Relaxed structures: Sn2SSe

In Sn2SSe at 1 GPa, every Sn atom was replaced by Ge or Hg. Each began in the structure of Sn2SSe, and the atoms and the lattice relaxed at 1 GPa within its symmetry.

Ge2SSe (Amm2), at 1 GPa, relaxed in rVV10:
{"group": "Amm2", "cell": {"a": 4.02, "b": 3.992, "c": 11.125}, "sites": [["Ge", "2a", 0, 0, 0.1408], ["Ge", "2b", 0.5, 0, 0.8658], ["S", "2a", 0, 0, 0.3568], ["Se", "2b", 0.5, 0, 0.6365]]}

Hg2SSe (Amm2), at 1 GPa, relaxed in rVV10:
{"group": "Amm2", "cell": {"a": 3.88, "b": 3.78, "c": 13.266}, "sites": [["Hg", "2a", 0, 0, 0.1577], ["Hg", "2b", 0.5, 0, 0.8892], ["S", "2a", 0, 0, 0.3566], ["Se", "2b", 0.5, 0, 0.5965]]}
